Relaxed structures: Ge2SeTe

Shear strain was applied to Ge2SeTe between [001] and [010]. The strain is the decrease of the right angle between them, in hundredths of a radian. Indices refer to the conventional cell of the ordered crystal (Pmn21). Only the atoms relaxed in the strained cells.

Ge2SeTe (Pmn21), relaxed in rev-vdW-DF2 (Quantum ESPRESSO) (doubtful: two programs disagree under rev-vdW-DF2):
{"group": "Pmn2_1", "cell": {"a": 4.083, "b": 11.627, "c": 4.408}, "sites": [["Ge", "2a", 0, 0.1154, 0.4261], ["Ge", "2a", 0, 0.6131, 0.0953], ["Se", "2a", 0, 0.3977, 0.984], ["Te", "2a", 0, 0.8794, 0.4946]]}

Ge2SeTe (Pmn21), relaxed in LDA (GPAW):
{"group": "Pmn2_1", "cell": {"a": 3.98, "b": 11.002, "c": 4.304}, "sites": [["Ge", "2a", 0, 0.1336, 0.4167], ["Ge", "2a", 0, 0.6234, 0.1061], ["Se", "2a", 0, 0.397, 0.9928], ["Te", "2a", 0, 0.8855, 0.4844]]}

Ge2SeTe (Pmn21), +1.12% shear strain between [001] and [010], relaxed in r2SCAN+rVV10 (VASP) (doubtful: two programs disagree under rev-vdW-DF2):
{"group": "Pm", "cell": {"a": 4.626, "b": 3.975, "c": 11.383, "beta": 90.64}, "sites": [["Ge", "1a", 0.1073, 0, 0.3803], ["Ge", "1a", 0.4111, 0, 0.8747], ["Ge", "1b", 0.612, 0.5, 0.6197], ["Ge", "1b", 0.9158, 0.5, 0.1254], ["Se", "1a", 0.9708, 0, 0.5959], ["Se", "1b", 0.467, 0.5, 0.4038], ["Te", "1a", 0.5102, 0, 0.1129], ["Te", "1b", 0.0059, 0.5, 0.8872]]}

Ge2SeTe (Pmn21), +1.12% shear strain between [001] and [010], relaxed in rev-vdW-DF2 (Quantum ESPRESSO) (doubtful: two programs disagree under rev-vdW-DF2):
{"group": "Pm", "cell": {"a": 4.407, "b": 4.083, "c": 11.628, "beta": 90.64}, "sites": [["Ge", "1a", 0.1001, 0, 0.3866], ["Ge", "1a", 0.4121, 0, 0.8845], ["Ge", "1b", 0.6083, 0.5, 0.6131], ["Ge", "1b", 0.9222, 0.5, 0.1159], ["Se", "1a", 0.9959, 0, 0.6023], ["Se", "1b", 0.4893, 0.5, 0.3972], ["Te", "1a", 0.4904, 0, 0.1206], ["Te", "1b", 0.9817, 0.5, 0.8799]]}

Ge2SeTe (Pmn21), +1.12% shear strain between [001] and [010], relaxed in LDA (GPAW):
{"group": "Pm", "cell": {"a": 4.307, "b": 3.978, "c": 11.0, "beta": 90.64}, "sites": [["Ge", "1a", 0.1045, 0, 0.3763], ["Ge", "1a", 0.4133, 0, 0.8664], ["Ge", "1b", 0.6085, 0.5, 0.6232], ["Ge", "1b", 0.9187, 0.5, 0.1342], ["Se", "1a", 0.9947, 0, 0.6027], ["Se", "1b", 0.4915, 0.5, 0.3967], ["Te", "1a", 0.4866, 0, 0.1145], ["Te", "1b", 0.9822, 0.5, 0.886]]}

Ge2SeTe (Pmn21), +2.25% shear strain between [001] and [010], relaxed in r2SCAN+rVV10 (VASP) (doubtful: two programs disagree under rev-vdW-DF2):
{"group": "Pm", "cell": {"a": 4.626, "b": 3.975, "c": 11.384, "beta": 91.29}, "sites": [["Ge", "1a", 0.1032, 0, 0.3804], ["Ge", "1a", 0.4095, 0, 0.875], ["Ge", "1b", 0.6136, 0.5, 0.6195], ["Ge", "1b", 0.9192, 0.5, 0.1254], ["Se", "1a", 0.9721, 0, 0.5959], ["Se", "1b", 0.4639, 0.5, 0.4035], ["Te", "1a", 0.5138, 0, 0.1131], ["Te", "1b", 0.0046, 0.5, 0.8872]]}

Ge2SeTe (Pmn21), +2.25% shear strain between [001] and [010], relaxed in rev-vdW-DF2 (Quantum ESPRESSO) (doubtful: two programs disagree under rev-vdW-DF2):
{"group": "Pm", "cell": {"a": 4.407, "b": 4.083, "c": 11.628, "beta": 91.29}, "sites": [["Ge", "1a", 0.0983, 0, 0.3866], ["Ge", "1a", 0.4092, 0, 0.8845], ["Ge", "1b", 0.6114, 0.5, 0.613], ["Ge", "1b", 0.9239, 0.5, 0.1159], ["Se", "1a", 0.9989, 0, 0.6023], ["Se", "1b", 0.4875, 0.5, 0.3969], ["Te", "1a", 0.4925, 0, 0.1207], ["Te", "1b", 0.9783, 0.5, 0.88]]}

Ge2SeTe (Pmn21), +2.25% shear strain between [001] and [010], relaxed in LDA (GPAW):
{"group": "Pm", "cell": {"a": 4.307, "b": 3.978, "c": 11.001, "beta": 91.29}, "sites": [["Ge", "1a", 0.102, 0, 0.3763], ["Ge", "1a", 0.411, 0, 0.8671], ["Ge", "1b", 0.6104, 0.5, 0.6227], ["Ge", "1b", 0.9219, 0.5, 0.1341], ["Se", "1a", 0.9963, 0, 0.6026], ["Se", "1b", 0.4896, 0.5, 0.3963], ["Te", "1a", 0.489, 0, 0.115], ["Te", "1b", 0.9799, 0.5, 0.8859]]}

Ge2SeTe (Pmn21), +3.38% shear strain between [001] and [010], relaxed in r2SCAN+rVV10 (VASP) (doubtful: two programs disagree under rev-vdW-DF2):
{"group": "Pm", "cell": {"a": 4.626, "b": 3.975, "c": 11.385, "beta": 91.94}, "sites": [["Ge", "1a", 0.0998, 0, 0.3807], ["Ge", "1a", 0.4077, 0, 0.8748], ["Ge", "1b", 0.614, 0.5, 0.6196], ["Ge", "1b", 0.9239, 0.5, 0.1254], ["Se", "1a", 0.9725, 0, 0.596], ["Se", "1b", 0.4609, 0.5, 0.4034], ["Te", "1a", 0.5179, 0, 0.1129], ["Te", "1b", 0.0032, 0.5, 0.8872]]}

Ge2SeTe (Pmn21), +3.38% shear strain between [001] and [010], relaxed in rev-vdW-DF2 (Quantum ESPRESSO) (doubtful: two programs disagree under rev-vdW-DF2):
{"group": "Pm", "cell": {"a": 4.407, "b": 4.083, "c": 11.629, "beta": 91.94}, "sites": [["Ge", "1a", 0.0957, 0, 0.3867], ["Ge", "1a", 0.4075, 0, 0.8848], ["Ge", "1b", 0.6134, 0.5, 0.6127], ["Ge", "1b", 0.9261, 0.5, 0.1159], ["Se", "1a", 0.001, 0, 0.6024], ["Se", "1b", 0.485, 0.5, 0.3966], ["Te", "1a", 0.4952, 0, 0.1209], ["Te", "1b", 0.9761, 0.5, 0.8799]]}

Ge2SeTe (Pmn21), +3.38% shear strain between [001] and [010], relaxed in LDA (GPAW):
{"group": "Pm", "cell": {"a": 4.308, "b": 3.978, "c": 11.002, "beta": 91.94}, "sites": [["Ge", "1a", 0.1008, 0, 0.3764], ["Ge", "1a", 0.4074, 0, 0.8675], ["Ge", "1b", 0.613, 0.5, 0.6221], ["Ge", "1b", 0.9237, 0.5, 0.1344], ["Se", "1a", 0.999, 0, 0.6027], ["Se", "1b", 0.489, 0.5, 0.3956], ["Te", "1a", 0.4903, 0, 0.1153], ["Te", "1b", 0.9769, 0.5, 0.8862]]}
